Trigonal LuMoN3 from first principles

LuMoN3 was built from YWN3 (R3c) by replacing Y by Lu, then replacing W by Mo.

The geometry is from HSE06 (VASP, 520 eV cutoff) under symmetry constraints. Single-point runs followed with mBJ (VASP). Values from r2SCAN (VASP) and the machine-learned potential SevenNet-0 follow a separate relaxation.

Computing times, on virtual CPUs of a shared Intel Xeon server
Method | k-points | One run
HSE06 (VASP) | 3×3×3 | not given
r2SCAN (VASP) | 6×6×6 | not given
mBJ (VASP) | 6×6×6 | not given
DSH (VASP) | 3×3×3 | not given
SevenNet-0 | n/a | under 1 s on 1 CPU
PBEsol+DMFT (w2dynamics) | 8×8×8 | 15 min on 8 CPUs
One run is the wall time to compute the 10-atom cell from scratch, at fixed geometry with those k-points, plus any analysis of its bands, orbitals and charges, which differs between methods. One run of DSH (VASP) leaves out the run for its permittivity. Semilocal runs correct the energies, forces and stresses of HSE06 (VASP) for a coarse k-mesh, and a single run's time leaves them out. DMFT's k-points and times are for primitive cells, which can have fewer atoms, and one run covers its bands and all the iterations of its loop.

The HSE06 k-mesh is coarse, which can put its gap about 0.05 eV off.

Band gap (eV): HSE06 gives 2.29, r2SCAN gives 1.58, mBJ gives 1.82
Formation energy (eV/atom): HSE06 gives −0.882, r2SCAN gives −1.070, SevenNet-0 gives −0.909
Volume per atom (Å³): HSE06 gives 12.21, r2SCAN gives 12.32, SevenNet-0 gives 12.77
Harmonic-mean electron mass (m_e): r2SCAN gives 0.589

In HSE06 the gap is indirect. TM in the program VASP has no result, as its relaxation didn't settle in 14 steps. Dynamical mean-field theory (PBEsol+DMFT in w2dynamics; U = 3.7 eV and J = 0.53 eV on Mo d; a static U of 6 eV on N p; no 4f states) describes the paramagnet at 600 K. Such results depend on U and J, and a gap is typically 0.6 eV off. The paramagnet is an insulator, whose states are 4% Mo d just below the gap and 62% just above. It has a gap of about 1.9 eV and no large unscreened d moment.

At 0 K, SevenNet-0 finds it unstable against strain.

The crystal is trigonal (R3c). Its primitive cell in POSCAR format:
LuMoN3
1.0
2.7344 1.5787 4.7141
-2.7344 1.5787 4.7141
0 -3.1575 4.7141
N Lu Mo
6 2 2
Direct
0.0367 0.4412 0.6316
0.4412 0.6316 0.0367
0.6316 0.0367 0.4412
0.1316 0.9412 0.5367
0.5367 0.1316 0.9412
0.9412 0.5367 0.1316
0.9907 0.9907 0.9907
0.4907 0.4907 0.4907
0.7567 0.7567 0.7567
0.2567 0.2567 0.2567

Lu has 6 N at 2.31 to 2.38 Å; Mo has 6 N at 1.83 to 2.31 Å.